Mg4Sc3TiRh4Pt4 (P-42m)

This crystal was derived from MgScRhPt (F-43m) by rearranging the Mg and Sc atoms into a pattern of space group P-42m, then replacing 25% of the Sc by Ti in an ordered pattern.

Method
r2SCAN: meta-GGA DFT (our DFT code), gave the structure
HSE06: hybrid DFT (our DFT code), relaxed for itself
PBEsol: plane-wave DFT (our DFT code), relaxed for itself
PET-OMAD-S: machine-learned potential, relaxed for itself

Computing times, on virtual CPUs of a shared Intel Xeon server
Method | k-points | One run
r2SCAN (our DFT code) | 5×5×5 | 2.4 min on 1 CPU
r2SCAN (VASP) | 5×5×5 | not given
PBEsol (our DFT code) | 5×5×5 | 83 s on 1 CPU
MS-B86bl (VASP) | 5×5×5 | not given
HSE06 (our DFT code) | 5×5×5 | 90 s on 8 CPUs
PET-OMAD-S | n/a | under 1 s on 1 CPU
One run is the wall time to compute the 16-atom cell from scratch, at fixed geometry with those k-points, plus any analysis of its bands, orbitals and charges, which differs between methods.

HSE06 tends to make a metal's bands too wide and its moments too large, so a GGA is often nearer to measurement. The density of states is a broadened average over interpolated bands, and can be 20% or more from the value at the Fermi level itself.

Structure
The crystal is tetragonal, P-42m (No. 111), with a = 6.422 Å, c = 6.129 Å. Its sites are Mg 1b (1/2, 1/2, 1/2), 2e (0, 1/2, 0), 1a (0, 0, 0); Ti 1c (0, 0, 1/2); Sc 2f (0, 1/2, 1/2), 1d (1/2, 1/2, 0); Rh 4n (0.240, 0.240, 0.743); Pt 4n (0.245, 0.245, 0.248).

Stability
At 0 K, PET-OMAD-S finds it unstable against strain.

Properties
Method | Formation energy (eV/atom) | Volume per atom (Å³) | Density of states within 0.4 eV of E_F (states/eV per atom)
r2SCAN | −0.972 | 15.80 | 0.40
HSE06 | −1.081 | 15.72 | 0.32
PBEsol | −0.882 | 15.55 | 0.42
PET-OMAD-S | −0.886 | 15.52 | n/a

It has no band gap in r2SCAN. It has none in HSE06 either.